InAl2Bi3 (Imm2)

InAl2Bi3 was modelled from InAl2Sb3 (Imm2; itself made from AlSb by substitution) by replacing Sb by Bi.

How was it computed?
Structure relaxed by r2SCAN in our DFT code. Relaxed separately: PBEsol (our DFT code).

Computing times, on virtual CPUs of a shared AMD EPYC server
Method | k-points | One run
r2SCAN (our DFT code) | 6×6×6 | 60 s on 1 CPU
PBEsol (our DFT code) | 6×6×6 | 34 s on 1 CPU
HLE17 (VASP) | 6×6×6 | not given
r2SCAN+D3(BJ) (our DFT code) | 6×6×6 | 33 s on 1 CPU
HSE06 (VASP) | 3×3×3 | not given
One run is the wall time to compute the 6-atom cell from scratch, at fixed geometry with those k-points, plus any analysis of its bands, orbitals and charges, which differs between methods.

For the thermal conductivity, force constants were fitted to randomly displaced supercells, with k-meshes of their own, for the phonons' Boltzmann equation with three-phonon, four-phonon and isotope scattering. The crystal is perfect, ordered and at its 0 K volume, and conduction and scattering by electrons are left out. With r2SCAN or PBEsol, half of about 90 measured crystals came within a fifth and nine in ten within a factor of 2, not counting the softest and most anharmonic, for which no value is given. Where a gap was too narrow for Born charges, long-range dipole forces are left out, which in tests changed a value by up to about 10%. A random alloy can conduct several times less than an ordered one, and tens of times less if its masses differ widely. A learned potential lacks long-range dipole forces, and is typically 10 to 25% from DFT.

Where are the atoms?
data_InAl2Bi3
_symmetry_space_group_name_H-M 'Imm2'
_symmetry_Int_Tables_number 44
_cell_length_a 4.594
_cell_length_b 13.77
_cell_length_c 6.491
_cell_angle_alpha 90
_cell_angle_beta 90
_cell_angle_gamma 90
loop_
_atom_site_label
_atom_site_fract_x
_atom_site_fract_y
_atom_site_fract_z
Al1 0 0.3316 0.0003
In1 0 0 0.999
Bi1 0.5 0 0.2713
Bi2 0 0.1734 0.7395

What does the calculation predict?
Property | r2SCAN | PBEsol
Formation energy (eV/atom) | −0.026 | 0.092
Volume per atom (Å³) | 34.22 | 33.84
Mean lattice thermal conductivity at 300 K (W/(m K)) | 9.6 | 6.2
Bulk modulus (GPa) | n/a | 40

It has no band gap in r2SCAN. The hybrid HSE06 in our DFT code has no result, as its electronic state failed the program's own checks.

What is known of its stability?
At 0 K, r2SCAN finds no imaginary vibration at the zone centre.